Cr3FeAl4 (P4/mmm)

This crystal was built from Mn3FeAl4 (P4/mmm) by replacing Mn by Cr.

Method
Structure relaxed by PBEsol in the program VASP. Also run on that structure: r2SCAN (GPAW) and TASK (VASP). Relaxed separately: the machine-learned potential MACE-MPA-0.

Computing times, on virtual CPUs of a shared Intel Xeon server
Method | k-points | One run
PBEsol (VASP) | 13×13×3 | not given
r2SCAN (GPAW) | 13×13×3 | 8.6 min on 8 CPUs
TASK (VASP) | 13×13×3 | not given
MACE-MPA-0 | n/a | under 1 s on 1 CPU
PBEsol+DMFT (w2dynamics) | 12×12×4 | not given
One run is the wall time to compute the 8-atom cell from scratch, at fixed geometry with those k-points, plus any analysis of its bands, orbitals and charges, which differs between methods. DMFT's k-points and times are for primitive cells, which can have fewer atoms, and one run covers its bands and all the iterations of its loop.

TASK is a meta-GGA for band gaps, whose exchange depends strongly on the kinetic energy density, with LDA correlation. The density of states is a broadened average over interpolated bands, and can be 20% or more from the value at the Fermi level itself. Bulk Cr3FeAl4 was computed with parallel spins. At its relaxed geometry under PBEsol, one antiparallel start ends about 55 meV per magnetic atom lower, so the moment, gap and stability given are not the ground state's.

Structure
The crystal is tetragonal (P4/mmm). Its primitive cell in POSCAR format:
Cr3FeAl4
1.0
0 2.1028 -2.1028
0 2.1028 2.1028
11.7866 0 0
Al Cr Fe
4 3 1
Direct
0.5 0.5 0.1285
0.5 0.5 0.8715
0.5 0.5 0.3868
0.5 0.5 0.6132
0 0 0
0 0 0.2567
0 0 0.7433
0 0 0.5

Properties
Formation energy (eV/atom): PBEsol gives −0.060, MACE-MPA-0 gives −0.074
Spin moment per atom (μB): PBEsol gives 1.06, r2SCAN gives 1.28, TASK gives 1.50
Volume per atom (Å³): PBEsol gives 13.03, MACE-MPA-0 gives 13.49
Bulk modulus (GPa): MACE-MPA-0 gives 107
Density of states at E_F (states/eV per atom): PBEsol gives 0.79, r2SCAN gives 0.50, TASK gives 0.38

It has no band gap in PBEsol, and the states at the Fermi level are mainly Cr d and Fe d. Dynamical mean-field theory (PBEsol+DMFT in w2dynamics; U = 4.5 eV and J = 0.7 eV on Cr d; U = 6.6 eV and J = 0.82 eV on Fe d) describes the paramagnet at 600 K. Such results depend on U and J. The paramagnet is a bad metal, in which d electrons of Cr scatter too strongly to form quasiparticles, so it has no mass enhancement. It has unscreened d moments of up to 2.8 μB.

Stability
At 0 K, MACE-MPA-0 finds no imaginary vibration in a supercell of 32 atoms.